Relaxed structures: Pd3Ag

In Pd3Ag, every Ag atom was replaced by Cu, Rh or In. Each began in the structure of Pd3Ag, and the atoms and the lattice relaxed within its symmetry.

Pd3Ag (Pm-3m), relaxed in vdW-DF2 (VASP):
{"group": "Pm-3m", "cell": {"a": 4.13}, "sites": [["Ag", "1a", 0, 0, 0], ["Pd", "3c", 0, 0.5, 0.5]]}

Pd3Ag (Pm-3m), relaxed in PBEsol+SOC (VASP):
{"group": "Pm-3m", "cell": {"a": 3.913}, "sites": [["Ag", "1a", 0, 0, 0], ["Pd", "3c", 0, 0.5, 0.5]]}

Pd3Ag (Pm-3m), relaxed in r2SCAN+D3(BJ)-ATM (our DFT code):
{"group": "Pm-3m", "cell": {"a": 3.939}, "sites": [["Ag", "1a", 0, 0, 0], ["Pd", "3c", 0, 0.5, 0.5]]}

Pd3Ag (Pm-3m), relaxed in HSE06 (our DFT code):
{"group": "Pm-3m", "cell": {"a": 3.959}, "sites": [["Ag", "1a", 0, 0, 0], ["Pd", "3c", 0, 0.5, 0.5]]}

Pd3Ag (Pm-3m), relaxed in rev-vdW-DF2 (CP2K):
{"group": "Pm-3m", "cell": {"a": 3.969}, "sites": [["Ag", "1a", 0, 0, 0], ["Pd", "3c", 0, 0.5, 0.5]]}

Pd3Cu (Pm-3m), relaxed in vdW-DF2 (VASP):
{"group": "Pm-3m", "cell": {"a": 4.009}, "sites": [["Cu", "1a", 0, 0, 0], ["Pd", "3c", 0, 0.5, 0.5]]}

Pd3Cu (Pm-3m), relaxed in PBEsol+SOC (VASP):
{"group": "Pm-3m", "cell": {"a": 3.808}, "sites": [["Cu", "1a", 0, 0, 0], ["Pd", "3c", 0, 0.5, 0.5]]}

Pd3Cu (Pm-3m), relaxed in r2SCAN+D3(BJ)-ATM (our DFT code):
{"group": "Pm-3m", "cell": {"a": 3.828}, "sites": [["Cu", "1a", 0, 0, 0], ["Pd", "3c", 0, 0.5, 0.5]]}

Pd3Cu (Pm-3m), relaxed in rev-vdW-DF2 (CP2K):
{"group": "Pm-3m", "cell": {"a": 3.863}, "sites": [["Cu", "1a", 0, 0, 0], ["Pd", "3c", 0, 0.5, 0.5]]}

Pd3Rh (Pm-3m), relaxed in vdW-DF2 (VASP):
{"group": "Pm-3m", "cell": {"a": 4.045}, "sites": [["Pd", "3c", 0, 0.5, 0.5], ["Rh", "1a", 0, 0, 0]]}

Pd3Rh (Pm-3m), relaxed in PBEsol+SOC (VASP):
{"group": "Pm-3m", "cell": {"a": 3.848}, "sites": [["Pd", "3c", 0, 0.5, 0.5], ["Rh", "1a", 0, 0, 0]]}

Pd3Rh (Pm-3m), relaxed in r2SCAN+D3(BJ)-ATM (our DFT code):
{"group": "Pm-3m", "cell": {"a": 3.87}, "sites": [["Pd", "3c", 0, 0.5, 0.5], ["Rh", "1a", 0, 0, 0]]}

Pd3Rh (Pm-3m), relaxed in HSE06 (our DFT code):
{"group": "Pm-3m", "cell": {"a": 3.874}, "sites": [["Pd", "3c", 0, 0.5, 0.5], ["Rh", "1a", 0, 0, 0]]}

Pd3Rh (Pm-3m), relaxed in rev-vdW-DF2 (CP2K):
{"group": "Pm-3m", "cell": {"a": 3.9}, "sites": [["Pd", "3c", 0, 0.5, 0.5], ["Rh", "1a", 0, 0, 0]]}

Pd3In (Pm-3m), relaxed in vdW-DF2 (VASP):
{"group": "Pm-3m", "cell": {"a": 4.177}, "sites": [["In", "1a", 0, 0, 0], ["Pd", "3c", 0, 0.5, 0.5]]}

Pd3In (Pm-3m), relaxed in PBEsol+SOC (VASP):
{"group": "Pm-3m", "cell": {"a": 3.97}, "sites": [["In", "1a", 0, 0, 0], ["Pd", "3c", 0, 0.5, 0.5]]}

Pd3Rh (Pm-3m), held on the lattice of Pd3Ag, relaxed in r2SCAN (our DFT code):
{"group": "Pm-3m", "cell": {"a": 3.951}, "sites": [["Pd", "3c", 0, 0.5, 0.5], ["Rh", "1a", 0, 0, 0]]}

Pd3Rh (Pm-3m), held on the lattice of Pd3Ag, relaxed in PBEsol (our DFT code):
{"group": "Pm-3m", "cell": {"a": 3.915}, "sites": [["Pd", "3c", 0, 0.5, 0.5], ["Rh", "1a", 0, 0, 0]]}

Pd3Rh (Pm-3m), held on the lattice of Pd3Ag, relaxed in vdW-DF2 (VASP):
{"group": "Pm-3m", "cell": {"a": 4.13}, "sites": [["Pd", "3c", 0, 0.5, 0.5], ["Rh", "1a", 0, 0, 0]]}

Pd3Rh (Pm-3m), held on the lattice of Pd3Ag, relaxed in PBEsol+SOC (VASP):
{"group": "Pm-3m", "cell": {"a": 3.913}, "sites": [["Pd", "3c", 0, 0.5, 0.5], ["Rh", "1a", 0, 0, 0]]}

Pd3Rh (Pm-3m), held on the lattice of Pd3Ag, relaxed in r2SCAN+D3(BJ)-ATM (our DFT code):
{"group": "Pm-3m", "cell": {"a": 3.939}, "sites": [["Pd", "3c", 0, 0.5, 0.5], ["Rh", "1a", 0, 0, 0]]}

Pd3Rh (Pm-3m), held on the lattice of Pd3Ag, relaxed in HSE06 (our DFT code):
{"group": "Pm-3m", "cell": {"a": 3.959}, "sites": [["Pd", "3c", 0, 0.5, 0.5], ["Rh", "1a", 0, 0, 0]]}

Pd3Rh (Pm-3m), held on the lattice of Pd3Ag, relaxed in rev-vdW-DF2 (CP2K):
{"group": "Pm-3m", "cell": {"a": 3.969}, "sites": [["Pd", "3c", 0, 0.5, 0.5], ["Rh", "1a", 0, 0, 0]]}
